Relaxed structures: NbSe2

The amount of Si in NbSe2 was varied, by putting it in place of one Se atom (site 4 of 4) in cells of 48 and 12 atoms. In each cell the atoms and the lattice relaxed.

NbSe2 (P-6m2), relaxed in LDA (GPAW):
{"group": "P-6m2", "cell": {"a": 3.394, "c": 24.24}, "sites": [["Nb", "1a", 0, 0, 0], ["Nb", "1d", "1/3", "2/3", 0.5], ["Nb", "2g", 0, 0, 0.2471], ["Se", "2g", 0, 0, 0.4315], ["Se", "2h", "1/3", "2/3", 0.0683], ["Se", "2i", "2/3", "1/3", 0.1792], ["Se", "2i", "2/3", "1/3", 0.3159]]}

Si substituting for Se (site 4 of 4) in NbSe2 (P-6m2), 3.12% Si, relaxed in r2SCAN+D3(BJ) (our DFT code):
{"group": "P3m1", "cell": {"a": 6.965, "c": 25.277}, "sites": [["Nb", "1b", "1/3", "2/3", 0.4993], ["Nb", "1c", "2/3", "1/3", 0.0005], ["Nb", "1c", "2/3", "1/3", 0.2475], ["Nb", "1c", "2/3", "1/3", 0.7522], ["Nb", "3d", 0.1736, 0.3471, 0.0002], ["Nb", "3d", 0.1737, 0.3473, 0.7523], ["Nb", "3d", 0.1836, 0.3671, 0.2481], ["Nb", "3d", 0.3204, 0.1602, 0.5005], ["Se", "1a", 0, 0, 0.194], ["Se", "1a", 0, 0, 0.689], ["Se", "1a", 0, 0, 0.8151], ["Se", "1b", "1/3", "2/3", 0.0679], ["Se", "1b", "1/3", "2/3", 0.9325], ["Se", "1c", "2/3", "1/3", 0.4372], ["Se", "1c", "2/3", "1/3", 0.5636], ["Se", "3d", 0.1666, 0.3332, 0.4337], ["Se", "3d", 0.1685, 0.3371, 0.5659], ["Se", "3d", 0.3302, 0.1651, 0.065], ["Se", "3d", 0.3317, 0.1658, 0.9362], ["Se", "3d", 0.5012, 0.0024, 0.686], ["Se", "3d", 0.5015, 0.0031, 0.8181], ["Se", "3d", 0.5018, 0.0036, 0.3155], ["Se", "3d", 0.503, 0.006, 0.1807], ["Si", "1a", 0, 0, 0.2939]]}

Si substituting for Se (site 4 of 4) in NbSe2 (P-6m2), 3.12% Si, relaxed in rVV10 (our DFT code):
{"group": "P3m1", "cell": {"a": 7.06, "c": 25.446}, "sites": [["Nb", "1b", "1/3", "2/3", 0.4995], ["Nb", "1c", "2/3", "1/3", 0.0003], ["Nb", "1c", "2/3", "1/3", 0.2476], ["Nb", "1c", "2/3", "1/3", 0.7521], ["Nb", "3d", 0.1725, 0.345, 0.9999], ["Nb", "3d", 0.1728, 0.3456, 0.7522], ["Nb", "3d", 0.1836, 0.3672, 0.2484], ["Nb", "3d", 0.3223, 0.1611, 0.5007], ["Se", "1a", 0, 0, 0.1931], ["Se", "1a", 0, 0, 0.688], ["Se", "1a", 0, 0, 0.816], ["Se", "1b", "1/3", "2/3", 0.0681], ["Se", "1b", "1/3", "2/3", 0.9318], ["Se", "1c", "2/3", "1/3", 0.4366], ["Se", "1c", "2/3", "1/3", 0.5649], ["Se", "3d", 0.1662, 0.3324, 0.4332], ["Se", "3d", 0.1682, 0.3364, 0.5669], ["Se", "3d", 0.3304, 0.1652, 0.0657], ["Se", "3d", 0.3319, 0.1659, 0.935], ["Se", "3d", 0.5009, 0.0019, 0.6851], ["Se", "3d", 0.5013, 0.0026, 0.8187], ["Se", "3d", 0.5018, 0.0037, 0.3165], ["Se", "3d", 0.5027, 0.0055, 0.1801], ["Si", "1a", 0, 0, 0.2946]]}

Si substituting for Se (site 4 of 4) in NbSe2 (P-6m2), 3.12% Si, relaxed in HSE06+D3(BJ) (our DFT code):
{"group": "P3m1", "cell": {"a": 6.828, "c": 24.116}, "sites": [["Nb", "1b", "1/3", "2/3", 0.4984], ["Nb", "1c", "2/3", "1/3", 0.0006], ["Nb", "1c", "2/3", "1/3", 0.2469], ["Nb", "1c", "2/3", "1/3", 0.7526], ["Nb", "3d", 0.1741, 0.3482, 0.7529], ["Nb", "3d", 0.1743, 0.3486, 0.0001], ["Nb", "3d", 0.1824, 0.3649, 0.2477], ["Nb", "3d", 0.3186, 0.1593, 0.5005], ["Se", "1a", 0, 0, 0.1907], ["Se", "1a", 0, 0, 0.6868], ["Se", "1a", 0, 0, 0.8183], ["Se", "1b", "1/3", "2/3", 0.0711], ["Se", "1b", "1/3", "2/3", 0.9291], ["Se", "1c", "2/3", "1/3", 0.435], ["Se", "1c", "2/3", "1/3", 0.5661], ["Se", "3d", 0.1659, 0.3318, 0.43], ["Se", "3d", 0.1694, 0.3389, 0.5689], ["Se", "3d", 0.3295, 0.1647, 0.0679], ["Se", "3d", 0.3315, 0.1657, 0.9334], ["Se", "3d", 0.5012, 0.0025, 0.6831], ["Se", "3d", 0.502, 0.0041, 0.8215], ["Se", "3d", 0.5022, 0.0043, 0.3183], ["Se", "3d", 0.5031, 0.0061, 0.1774], ["Si", "1a", 0, 0, 0.2988]]}

Si substituting for Se (site 4 of 4) in NbSe2 (P-6m2), 12.5% Si, relaxed in r2SCAN+D3(BJ) (our DFT code) (doubtful):
12
Lattice="3.4464 0 0 -1.7232 2.9846 0 0 0 24.6015" pbc="T T T"
Nb 3.001 0.752 0.168
Se -0.446 2.741 1.83
Se 1.278 1.747 4.745
Nb 3.001 0.752 6.361
Si 1.278 1.747 8.056
Se 1.278 1.747 10.385
Nb 3.001 0.752 12.042
Se 1.278 1.747 13.68
Se 3.001 0.752 16.698
Nb -0.446 2.741 18.362
Se 3.001 0.752 20.025
Se -0.446 2.741 23.107

Si substituting for Se (site 4 of 4) in NbSe2 (P-6m2), 12.5% Si, relaxed in rVV10 (our DFT code):
12
Lattice="3.4984 0 0 -1.7492 3.0297 0 0 0 24.9164" pbc="T T T"
Nb 3.046 0.763 0.163
Se -0.452 2.783 1.856
Se 1.297 1.773 4.78
Nb 3.046 0.763 6.434
Si 1.297 1.773 8.138
Se 1.297 1.773 10.53
Nb 3.046 0.763 12.215
Se 1.297 1.773 13.885
Se 3.046 0.763 16.907
Nb -0.452 2.783 18.603
Se 3.046 0.763 20.297
Se -0.452 2.783 23.386

Si substituting for Se (site 4 of 4) in NbSe2 (P-6m2), 12.5% Si, relaxed in LDA (GPAW):
12
Lattice="3.3681 0 0 -1.6841 2.9169 0 0 0 24.0971" pbc="T T T"
Nb 2.933 0.735 0.161
Se -0.435 2.679 1.825
Se 1.249 1.707 4.519
Nb 2.933 0.735 6.158
Si 1.249 1.707 7.872
Se 1.249 1.707 10.202
Nb 2.933 0.735 11.852
Se 1.249 1.707 13.505
Se 2.933 0.735 16.33
Nb -0.435 2.679 17.999
Se 2.933 0.735 19.67
Se -0.435 2.679 22.586

Si substituting for Se (site 4 of 4) in NbSe2 (P-6m2), 12.5% Si, relaxed in HSE06+D3(BJ) (our DFT code):
12
Lattice="3.3513 0 0 -1.6757 2.9023 0 0 0 23.9422" pbc="T T T"
Nb 2.918 0.731 0.143
Se -0.433 2.666 1.813
Se 1.242 1.698 4.47
Nb 2.918 0.731 6.118
Si 1.242 1.698 7.849
Se 1.242 1.698 10.133
Nb 2.918 0.731 11.794
Se 1.242 1.698 13.455
Se 2.918 0.731 16.207
Nb -0.433 2.666 17.881
Se 2.918 0.731 19.56
Se -0.433 2.666 22.406
